Relaxed structures: AlB2

The amount of O in AlB2 was varied, by putting it in place of one B atom in cells of 72, 48 and 24 atoms. In each cell the atoms and the lattice relaxed.

O substituting for B in AlB2 (P6/mmm), 2.08% O, relaxed in r2SCAN:
{"group": "R3", "cell": {"a": 10.416, "c": 19.753}, "sites": [["Al", "9b", 0.0001, 0.8332, 0.332], ["Al", "9b", 0.0002, 0.3434, 0.8387], ["Al", "9b", 0.0003, 0.848, 0.8331], ["Al", "9b", 0.0015, 0.8355, 0.497], ["Al", "9b", 0.002, 0.3306, 0.6718], ["Al", "9b", 0.1658, 0.6667, 0.3339], ["Al", "9b", 0.1668, 0.6671, 0.6689], ["Al", "9b", 0.1675, 0.6686, 0.8338], ["B", "3a", 0, 0, 0.0835], ["B", "3a", 0, 0, 0.2492], ["B", "3a", 0, 0, 0.4097], ["B", "3a", 0, 0, 0.5703], ["B", "3a", 0, 0, 0.9235], ["B", "9b", 0.0001, 0.5003, 0.2525], ["B", "9b", 0.0005, 0.4992, 0.5859], ["B", "9b", 0.0007, 0.6688, 0.9165], ["B", "9b", 0.0009, 0.6667, 0.4173], ["B", "9b", 0.0009, 0.1672, 0.2505], ["B", "9b", 0.0017, 0.1654, 0.0841], ["B", "9b", 0.0018, 0.4998, 0.0847], ["B", "9b", 0.1482, 0.4809, 0.4365], ["B", "9b", 0.1648, 0.8309, 0.2516], ["B", "9b", 0.1653, 0.0018, 0.4131], ["B", "9b", 0.1658, 0.4986, 0.5899], ["B", "9b", 0.1659, 0.0003, 0.5804], ["B", "9b", 0.166, 0.8325, 0.0851], ["B", "9b", 0.1666, 0.335, 0.753], ["O", "3a", 0, 0, 0.6942]]}

O substituting for B in AlB2 (P6/mmm), 2.08% O, relaxed in PBEsol:
{"group": "R3", "cell": {"a": 10.421, "c": 19.705}, "sites": [["Al", "9b", 0, 0.8333, 0.3351], ["Al", "9b", 0.0001, 0.8323, 0], ["Al", "9b", 0.0001, 0.8466, 0.1664], ["Al", "9b", 0.0016, 0.3303, 0.0041], ["Al", "9b", 0.0017, 0.8349, 0.8306], ["Al", "9b", 0.0086, 0.3335, 0.5046], ["Al", "9b", 0.1667, 0.667, 0.3319], ["Al", "9b", 0.1672, 0.6687, 0.1669], ["B", "3a", 0, 0, 0.2565], ["B", "3a", 0, 0, 0.4166], ["B", "3a", 0, 0, 0.5824], ["B", "3a", 0, 0, 0.7435], ["B", "3a", 0, 0, 0.9048], ["B", "9b", 0.0003, 0.6667, 0.7504], ["B", "9b", 0.0006, 0.4992, 0.9185], ["B", "9b", 0.0007, 0.6686, 0.2495], ["B", "9b", 0.0009, 0.1672, 0.5835], ["B", "9b", 0.0014, 0.1655, 0.417], ["B", "9b", 0.0016, 0.5002, 0.4174], ["B", "9b", 0.15, 0.4828, 0.7677], ["B", "9b", 0.1649, 0.8312, 0.5846], ["B", "9b", 0.1654, 0.0015, 0.7465], ["B", "9b", 0.166, 0.0004, 0.9141], ["B", "9b", 0.1661, 0.4988, 0.9223], ["B", "9b", 0.1665, 0.833, 0.4181], ["B", "9b", 0.1665, 0.833, 0.9184], ["B", "9b", 0.1669, 0.3347, 0.0854], ["O", "3a", 0, 0, 0.03]]}

O substituting for B in AlB2 (P6/mmm), 2.08% O, relaxed in r2SCAN+rVV10:
{"group": "R3", "cell": {"a": 10.411, "c": 19.723}, "sites": [["Al", "9b", 0, 0.8331, 0.332], ["Al", "9b", 0.0002, 0.3433, 0.8385], ["Al", "9b", 0.0003, 0.848, 0.8331], ["Al", "9b", 0.0015, 0.8354, 0.4971], ["Al", "9b", 0.002, 0.3304, 0.6716], ["Al", "9b", 0.1657, 0.6667, 0.334], ["Al", "9b", 0.1667, 0.667, 0.6689], ["Al", "9b", 0.1675, 0.6686, 0.8339], ["B", "3a", 0, 0, 0.0835], ["B", "3a", 0, 0, 0.2492], ["B", "3a", 0, 0, 0.4098], ["B", "3a", 0, 0, 0.5704], ["B", "3a", 0, 0, 0.9235], ["B", "9b", 0.0001, 0.5002, 0.2525], ["B", "9b", 0.0006, 0.4992, 0.5858], ["B", "9b", 0.0007, 0.6688, 0.9165], ["B", "9b", 0.0008, 0.6667, 0.4174], ["B", "9b", 0.0009, 0.1672, 0.2505], ["B", "9b", 0.0017, 0.1654, 0.0841], ["B", "9b", 0.0018, 0.4998, 0.0847], ["B", "9b", 0.1486, 0.4813, 0.4363], ["B", "9b", 0.1648, 0.8309, 0.2516], ["B", "9b", 0.1653, 0.0018, 0.4131], ["B", "9b", 0.1659, 0.4986, 0.5898], ["B", "9b", 0.1659, 0.0003, 0.5804], ["B", "9b", 0.166, 0.8325, 0.0851], ["B", "9b", 0.1665, 0.3349, 0.753], ["O", "3a", 0, 0, 0.6943]]}

O substituting for B in AlB2 (P6/mmm), 2.08% O, relaxed in HSE06:
{"group": "R3", "cell": {"a": 10.412, "c": 19.723}, "sites": [["Al", "9b", 0, 0.8332, 0.0004], ["Al", "9b", 0.0002, 0.8482, 0.1654], ["Al", "9b", 0.0018, 0.8356, 0.8302], ["Al", "9b", 0.0019, 0.3305, 0.0046], ["Al", "9b", 0.009, 0.3334, 0.5048], ["Al", "9b", 0.1666, 0.6669, 0.3317], ["Al", "9b", 0.1667, 0.1666, 0.3351], ["Al", "9b", 0.1674, 0.6689, 0.1668], ["B", "3a", 0, 0, 0.2564], ["B", "3a", 0, 0, 0.4164], ["B", "3a", 0, 0, 0.5822], ["B", "3a", 0, 0, 0.7429], ["B", "3a", 0, 0, 0.9037], ["B", "9b", 0, 0.5003, 0.5855], ["B", "9b", 0.0006, 0.4992, 0.9186], ["B", "9b", 0.0007, 0.6667, 0.7504], ["B", "9b", 0.0008, 0.6687, 0.2496], ["B", "9b", 0.0009, 0.1673, 0.5836], ["B", "9b", 0.0019, 0.1653, 0.4171], ["B", "9b", 0.0024, 0.5002, 0.4178], ["B", "9b", 0.1484, 0.4811, 0.7687], ["B", "9b", 0.1649, 0.831, 0.5846], ["B", "9b", 0.1652, 0.0019, 0.7461], ["B", "9b", 0.1659, 0.4986, 0.9226], ["B", "9b", 0.166, 0.0003, 0.9136], ["B", "9b", 0.1662, 0.8326, 0.418], ["B", "9b", 0.167, 0.3356, 0.086], ["O", "3a", 0, 0, 0.0277]]}

O substituting for B in AlB2 (P6/mmm), 3.12% O, relaxed in r2SCAN:
48
Lattice="-7.5534 -2.5929 -0.0409 -1.5312 7.8379 -0.0409 -4.5863 2.6479 -6.5733" pbc="T T T"
Al -12.182 5.32 -6.562
Al -9.125 5.285 -6.599
Al -10.63 7.876 -6.577
Al -7.635 7.868 -6.599
Al -7.662 2.659 -6.521
Al -6.049 5.231 -6.389
O -11.321 1.32 -5.956
B -9.187 3.489 -4.954
B -10.665 4.391 -4.964
B -10.595 6.114 -4.957
B -7.647 6.153 -4.974
B -9.129 7.009 -4.99
B -6.11 8.819 -4.954
B -7.556 0.888 -4.916
B -9.044 1.755 -4.864
B -6.099 1.81 -4.923
B -6.241 3.511 -4.861
B -7.704 4.399 -4.935
B -4.655 6.256 -4.861
B -12.089 6.969 -4.904
B -6.156 7.08 -4.935
B -10.518 0.857 -4.844
Al -9.125 5.245 -3.368
Al -5.981 5.192 -3.432
Al -6.068 0.049 -3.327
Al -7.636 2.663 -3.304
Al -4.604 2.76 -3.346
Al -3.187 5.215 -3.346
Al -4.619 7.889 -3.304
Al -9.073 0.023 -3.243
B -7.592 6.122 -1.859
B -7.582 -0.838 -1.8
B -7.595 0.907 -1.655
B -4.567 0.908 -1.665
B -9.109 1.778 -1.657
B -6.083 1.794 -1.685
B -9.118 3.516 -1.706
B -7.604 4.401 -1.684
B -6.108 6.992 -1.684
B -3.09 6.978 -1.685
B -1.546 0.894 -1.614
B -3.058 1.77 -1.616
B -6.097 3.521 -1.64
B -3.052 3.5 -1.583
B -4.576 4.38 -1.621
B -4.593 6.127 -1.64
Al -0.179 -0.027 -0.053
Al -6.114 0.182 -0.094

O substituting for B in AlB2 (P6/mmm), 3.12% O, relaxed in PBEsol:
48
Lattice="-7.5563 -2.5988 0.0018 -1.5276 7.8433 0.0018 -4.5399 2.6211 -6.5244" pbc="T T T"
Al -7.585 2.64 -6.454
Al -12.128 5.26 -6.452
Al -9.079 5.262 -6.511
Al -7.589 7.842 -6.511
Al -10.591 7.855 -6.471
Al -5.986 5.196 -6.32
O -11.368 1.342 -5.83
B -7.535 0.873 -4.868
B -6.071 1.796 -4.874
B -9.156 3.477 -4.883
B -10.64 4.371 -4.873
B -7.672 4.388 -4.85
B -10.573 6.101 -4.867
B -7.62 6.139 -4.885
B -9.105 6.997 -4.896
B -6.129 7.06 -4.85
B -6.083 8.801 -4.883
B -10.496 0.838 -4.785
B -9.024 1.742 -4.813
B -6.215 3.493 -4.763
B -4.626 6.247 -4.763
B -12.07 6.956 -4.811
Al -6.055 0.036 -3.285
Al -4.584 2.736 -3.294
Al -9.108 5.237 -3.283
Al -5.966 5.185 -3.341
Al -3.155 5.212 -3.294
Al -9.063 0.011 -3.18
Al -7.622 2.642 -3.231
Al -4.592 7.89 -3.231
B -7.576 6.114 -1.754
B -7.565 -0.854 -1.747
B -7.577 0.888 -1.589
B -4.547 0.902 -1.64
B -1.523 0.884 -1.591
B -9.094 1.761 -1.584
B -6.065 1.782 -1.637
B -3.038 1.762 -1.586
B -9.104 3.499 -1.638
B -6.081 3.51 -1.576
B -7.588 4.385 -1.606
B -4.561 4.373 -1.565
B -4.574 6.122 -1.576
B -6.085 6.989 -1.606
B -3.069 6.972 -1.637
B -3.035 3.493 -1.548
Al -6.051 0.149 -0.068
Al -1.647 7.776 -0.068

O substituting for B in AlB2 (P6/mmm), 3.12% O, relaxed in r2SCAN+rVV10:
48
Lattice="-7.5487 -2.5924 -0.035 -1.5293 7.8336 -0.035 -4.5767 2.6424 -6.5588" pbc="T T T"
Al -9.113 5.278 -6.579
Al -10.619 7.868 -6.555
Al -7.623 7.859 -6.579
Al -7.647 2.655 -6.503
Al -12.167 5.309 -6.538
Al -6.035 5.222 -6.373
O -11.317 1.321 -5.936
B -7.637 6.147 -4.956
B -9.119 7.003 -4.971
B -7.549 0.885 -4.904
B -9.036 1.751 -4.85
B -6.091 1.806 -4.91
B -9.176 3.485 -4.937
B -10.654 4.386 -4.945
B -7.693 4.394 -4.918
B -10.585 6.108 -4.939
B -12.079 6.963 -4.885
B -6.147 7.072 -4.918
B -6.102 8.811 -4.937
B -10.51 0.855 -4.828
B -6.23 3.506 -4.844
B -4.647 6.249 -4.844
Al -9.116 5.24 -3.352
Al -5.975 5.187 -3.417
Al -6.062 0.047 -3.317
Al -7.628 2.658 -3.29
Al -4.598 2.756 -3.335
Al -3.181 5.21 -3.335
Al -4.612 7.883 -3.29
Al -9.065 0.02 -3.232
B -7.574 -0.84 -1.792
B -7.584 6.116 -1.844
B -4.561 0.907 -1.659
B -6.077 1.791 -1.676
B -9.11 3.511 -1.694
B -7.596 4.396 -1.671
B -6.101 6.987 -1.671
B -3.085 6.973 -1.676
B -7.588 0.903 -1.644
B -1.542 0.892 -1.609
B -9.101 1.774 -1.645
B -3.053 1.767 -1.61
B -6.091 3.517 -1.63
B -3.047 3.497 -1.576
B -4.571 4.376 -1.612
B -4.587 6.122 -1.63
Al -6.102 0.18 -0.088
Al -1.702 7.8 -0.088

O substituting for B in AlB2 (P6/mmm), 3.12% O, relaxed in HSE06:
48
Lattice="-7.5477 -2.5953 -0.0111 -1.5262 7.8342 -0.0111 -4.5488 2.6262 -6.5405" pbc="T T T"
Al -7.605 2.642 -6.472
Al -12.133 5.277 -6.483
Al -9.08 5.262 -6.539
Al -7.592 7.84 -6.539
Al -10.594 7.855 -6.504
Al -5.984 5.193 -6.327
O -11.322 1.322 -5.882
B -7.532 0.873 -4.883
B -6.076 1.795 -4.887
B -9.16 3.477 -4.9
B -10.635 4.376 -4.898
B -7.681 4.385 -4.878
B -10.565 6.098 -4.894
B -7.619 6.137 -4.913
B -9.102 6.993 -4.923
B -6.133 7.066 -4.878
B -6.085 8.801 -4.9
B -10.496 0.845 -4.799
B -9.018 1.742 -4.828
B -6.221 3.492 -4.803
B -4.63 6.249 -4.803
B -12.06 6.95 -4.839
Al -5.963 5.181 -3.385
Al -6.05 0.041 -3.297
Al -7.618 2.647 -3.258
Al -4.584 2.749 -3.318
Al -9.103 5.23 -3.308
Al -3.168 5.203 -3.318
Al -4.596 7.881 -3.258
Al -9.055 0.013 -3.199
B -7.562 -0.849 -1.761
B -7.57 6.109 -1.789
B -9.097 3.5 -1.655
B -7.573 0.894 -1.613
B -4.548 0.902 -1.644
B -1.529 0.884 -1.601
B -9.088 1.763 -1.606
B -6.063 1.782 -1.648
B -3.04 1.761 -1.595
B -6.079 3.509 -1.598
B -3.035 3.49 -1.555
B -7.584 4.384 -1.632
B -4.56 4.371 -1.586
B -4.573 6.118 -1.598
B -6.083 6.983 -1.632
B -3.07 6.967 -1.648
Al -6.074 0.159 -0.067
Al -1.67 7.788 -0.067

O substituting for B in AlB2 (P6/mmm), 6.25% O, relaxed in r2SCAN:
24
Lattice="6.0635 0.0345 0.0148 -3.0019 5.1994 0 0.0169 0.0097 6.7314" pbc="T T T"
Al 0.008 5.209 0.179
Al 1.196 2.428 0.404
O -0.465 1.47 0.664
B 4.637 0.949 1.639
B 3.222 3.598 1.608
B -1.35 4.425 1.735
B 3.194 1.857 1.751
B 1.7 4.445 1.751
B 1.795 0.932 2.001
B 0.2 3.695 2.001
Al 0.114 0.089 3.28
Al -1.371 2.662 3.28
Al 1.445 2.573 3.441
Al 3.043 0.029 3.606
B -0.035 1.718 4.916
B 3.008 3.475 4.943
B 4.513 0.877 4.989
B -1.527 4.323 5.001
B 3.002 1.741 5.118
B 1.503 4.336 5.118
B 1.485 0.879 5.196
B -0.002 3.454 5.196
Al 4.411 2.662 6.542
Al 3.005 5.096 6.542

O substituting for B in AlB2 (P6/mmm), 6.25% O, relaxed in PBEsol:
24
Lattice="6.0531 0.0254 0.0268 -3.0046 5.2041 0 0.0302 0.0174 6.6993" pbc="T T T"
Al -0.004 5.207 0.164
Al 1.248 2.46 0.346
O -0.473 1.466 0.695
B 3.162 3.566 1.63
B 4.605 0.929 1.658
B -1.402 4.399 1.7
B 3.146 1.827 1.759
B 1.649 4.421 1.759
B 1.749 0.898 1.977
B 0.145 3.675 1.977
Al 0.098 0.08 3.286
Al -1.388 2.654 3.286
Al 1.465 2.586 3.411
Al 3.074 0.045 3.568
B -0.001 1.739 4.918
B 3.038 3.493 4.935
B 4.541 0.892 4.987
B -1.492 4.348 4.99
B 3.029 1.759 5.094
B 1.531 4.353 5.094
B 1.516 0.897 5.165
B 0.028 3.474 5.165
Al 4.435 2.681 6.548
Al 3.033 5.11 6.548

O substituting for B in AlB2 (P6/mmm), 6.25% O, relaxed in r2SCAN+rVV10:
24
Lattice="6.0582 0.0335 0.0168 -3.0001 5.1963 0 0.019 0.011 6.7173" pbc="T T T"
Al 0.007 5.205 0.177
Al 1.202 2.431 0.392
O -0.464 1.47 0.666
B 4.633 0.948 1.643
B 3.211 3.591 1.611
B 3.185 1.851 1.749
B -1.358 4.417 1.727
B 1.691 4.439 1.749
B 1.787 0.927 1.994
B 0.192 3.69 1.994
Al 0.112 0.089 3.277
Al -1.371 2.658 3.277
Al 1.448 2.573 3.429
Al 3.045 0.031 3.595
B -0.03 1.72 4.908
B 3.01 3.475 4.935
B 4.513 0.879 4.983
B -1.521 4.323 4.993
B 3.003 1.742 5.108
B 1.506 4.335 5.108
B 1.488 0.881 5.184
B 0.003 3.454 5.184
Al 4.412 2.663 6.536
Al 3.008 5.095 6.536

O substituting for B in AlB2 (P6/mmm), 6.25% O, relaxed in HSE06:
24
Lattice="6.0517 0.029 0.0227 -3.0008 5.1975 0 0.0256 0.0148 6.7172" pbc="T T T"
Al 0.001 5.203 0.176
Al 1.207 2.434 0.381
O -0.471 1.466 0.676
B 4.616 0.937 1.637
B 3.191 3.58 1.625
B -1.375 4.409 1.721
B 3.17 1.84 1.757
B 1.674 4.432 1.757
B 1.773 0.914 1.991
B 0.173 3.684 1.991
Al 0.11 0.087 3.282
Al -1.374 2.658 3.282
Al 1.45 2.574 3.424
Al 3.063 0.041 3.587
B -0.018 1.727 4.919
B 3.023 3.483 4.943
B 4.522 0.883 4.995
B -1.506 4.333 5.002
B 3.013 1.749 5.107
B 1.516 4.341 5.107
B 1.501 0.888 5.183
B 0.014 3.462 5.183
Al 4.421 2.664 6.549
Al 3.013 5.103 6.549
